Computed properties of ZrSi2C3 (P63mc)

ZrSi2C3 was modelled from TiSi2C3 (P63mc; itself made from SiC by substitution) by replacing Ti by Zr.

How was it computed?
PBE: plane-wave DFT (VASP), gave the structure
HSE03: hybrid DFT (VASP), at the PBE geometry
SevenNet-0: machine-learned potential, relaxed for itself

Computing times, on virtual CPUs of a shared server
Method | k-points | One run
PBE (VASP) | 10×10×2 | not given
rSCAN (GPAW) | 10×10×2 | 4.3 min on 6 CPUs
HSE03 (VASP) | 5×5×1 | not given
SevenNet-0 | n/a | under 1 s on 1 CPU
One run is the wall time to compute the 12-atom cell from scratch, at fixed geometry with those k-points, plus any analysis of its bands, orbitals and charges, which differs between methods.

A machine-learned potential finds that this structure, once disturbed, distorts and gains at least 104 meV per atom. The formation energy's elemental references include diamond-cubic C.

What does the calculation predict?
Property | Method and value
Band gap (eV) | PBE gives 0.65, HSE03 gives 1.15
Formation energy (eV/atom) | PBE gives −0.057, SevenNet-0 gives −0.129
Volume per atom (Å³) | PBE gives 12.39, SevenNet-0 gives 12.32
Bulk modulus (GPa) | SevenNet-0 gives 195
Harmonic-mean electron mass (m_e) | PBE gives 0.496
Harmonic-mean hole mass (m_e) | PBE gives 0.31

In PBE the gap is nearly direct; the valence edge is mainly C p; the conduction edge is mainly Zr d.

What is known of its stability?
At 0 K, PBE finds it unstable, with imaginary vibration at the zone centre (down to 39i cm⁻¹).

Where are the atoms?
The crystal is hexagonal (P63mc). Its primitive cell in extended XYZ format, in Å:
12
Lattice="3.2332 0 0 -1.6166 2.8 0 0 0 16.4279" pbc="T T T"
C 0 0 14.137
C 0 0 5.923
C 0 1.867 11.642
C 1.617 0.933 3.429
C 1.617 0.933 9.159
C 0 1.867 0.945
Si 0 1.867 13.568
Si 1.617 0.933 5.354
Si 1.617 0.933 11.047
Si 0 1.867 2.833
Zr 0 0 8.18
Zr 0 0 16.394

Zr has 4 C at 2.11 to 2.26 Å; Si has 4 C at 1.89 to 1.96 Å.